Relaxed structures: La6HfSc2

The Hf and Sc atoms of La6HfSc2 were arranged in different patterns on the sites that they share. All patterns used one cell of 18 atoms with 6 of these sites, and the atoms and the lattice relaxed.

La6HfSc2 (C2/m), relaxed in PBEsol (VASP):
{"group": "C2/m", "cell": {"a": 11.579, "b": 10.35, "c": 4.923, "beta": 115.15}, "sites": [["Hf", "2a", 0, 0, 0], ["La", "4g", 0, 0.3314, 0], ["La", "8j", 0.1629, 0.1623, 0.6634], ["Sc", "4i", 0.1767, 0.5, 0.6766]]}

La6HfSc2 (C2/m), C2/m order with 33% unlike pairs, relaxed in PBEsol (VASP):
{"group": "C2/m", "cell": {"a": 11.566, "b": 10.33, "c": 9.88, "beta": 115.33}, "sites": [["Hf", "4i", 0.153, 0, 0.0748], ["La", "8j", 0.0027, 0.1629, 0.2484], ["La", "8j", 0.168, 0.3322, 0.0799], ["La", "8j", 0.1682, 0.3359, 0.5889], ["Sc", "4i", 0.0035, 0.5, 0.7519], ["Sc", "4i", 0.1667, 0, 0.5848]]}
